Relaxed structures: Y2InGaO6

Biaxial strain was applied to Y2InGaO6 in the (0001) plane. Positive strain is tensile. Indices refer to the conventional cell of the ordered crystal (P-6m2). The atoms and the rest of the lattice relaxed, so that the only stress is the imposed one.

Y2InGaO6 (P-6m2), +3% biaxial strain in the (0001) plane, relaxed in PBEsol (VASP):
{"group": "P-6m2", "cell": {"a": 3.698, "c": 11.402}, "sites": [["Ga", "1a", 0, 0, 0], ["In", "1d", "1/3", "2/3", 0.5], ["O", "1e", "2/3", "1/3", 0], ["O", "1f", "2/3", "1/3", 0.5], ["O", "2g", 0, 0, 0.1602], ["O", "2h", "1/3", "2/3", 0.3164], ["Y", "2i", "2/3", "1/3", 0.236]]}

Y2InGaO6 (P-6m2), +3% biaxial strain in the (0001) plane, other dimensions held, relaxed in PBEsol (VASP):
{"group": "P-6m2", "cell": {"a": 3.698, "c": 11.806}, "sites": [["Ga", "1a", 0, 0, 0], ["In", "1d", "1/3", "2/3", 0.5], ["O", "1e", "2/3", "1/3", 0], ["O", "1f", "2/3", "1/3", 0.5], ["O", "2g", 0, 0, 0.1576], ["O", "2h", "1/3", "2/3", 0.3182], ["Y", "2i", "2/3", "1/3", 0.2354]]}
